Tb2Fe14Ga3C2 (C2/m)

The starting structure is Materials Project mp-1217860.

Method
VASP relaxed the atoms and the lattice in PBE, with PBE PAW potentials (C, Fe_pv, Ga_d, Tb_3), a 520 eV cutoff, Gaussian smearing of 0.1 eV and 4×4×4 k-points along the computed cell's own vectors. The spins are collinear and spin–orbit coupling is left out, so no moment has an orbital part. An atom's moment is the part within a sphere round it, so the atoms' moments needn't add up to the cell's. In a test, such moments on V to Ni lay typically 0.2 to 0.4 μB from measured ordered moments. In a test, a search of spin orders like the one below ended with antiparallel spins for three in four known antiferromagnets, and with parallel ones for seven in eight ferromagnets.

Computing times, on virtual CPUs of a shared server
Method | k-points | Work | Runs | Total CPU time
PBE (VASP) | 4×4×4 | 1 cell of 21 atoms, relaxed | 6 | 20 h
A total includes any relaxation, mostly from another method's geometry, and further runs for band edges, spin states, other properties or references, whose cells and meshes can differ.

The 4f electrons of Tb are frozen in the core, as in Tb³⁺, so no computed moment includes theirs. By Hund's rules the free ion has 9 μB, from spin and orbit together, and a crystal's field can lower that. The PBE formation energy is against the pure elements, each relaxed by the same method, and has no fitted corrections. In a test on known compounds, such values lay typically 0.05 eV per atom from measured enthalpies, and over 0.18 in one case of ten. It doesn't show whether the crystal is stable against other compounds.

Results
Property | Method and value
Net spin moment of the 21-atom cell, without the 4f electrons of Tb | PBE gives 25.67 μB
Formation energy | PBE gives −0.145 eV/atom
Volume | PBE gives 12.78 Å³ per atom

In PBE the state given has parallel spins, and no gap or one of under 0.1 eV. Its spins started with sizes of 3 μB on Fe. The crystal was first relaxed from a start with parallel spins, and two other patterns of signs were then tried at that geometry. The first state is the one given. The nearest other had antiparallel spins that cancel, and lay 189 meV per atom of Fe above it. An order that wasn't tried may lie lower. The relaxation kept the symmetry of the atoms and their starting spins. Any distortions of under 0.02 Å were then averaged out.

Structure
The crystal is monoclinic, C2/m (No. 12), with a = 9.737 Å, b = 8.560 Å, c = 6.513 Å, β = 98.7°. These and the sites are of the conventional cell, and the computed one has 21 atoms.

Element | Site | Position | Spin moment in PBE, without the 4f electrons of Tb (μB)
C | 4f | 1/4, 1/4, 1/2 | −0.14
Fe | 4i | 0.0913, 0, 0.9048 | 2.44
Fe | 4i | 0.3447, 0, 0.1543 | 2.28
Fe | 8j | 0.4011, 0.2503, 0.3451 | 1.79
Fe | 4g | 0, 0.2953, 0 | 2.27
Fe | 8j | 0.1421, 0.1438, 0.2856 | 1.60
Ga | 2c | 0, 0, 1/2 | −0.11
Ga | 4e | 1/4, 1/4, 0 | −0.13
Tb | 4i | 0.6516, 0, 0.3377 | −0.28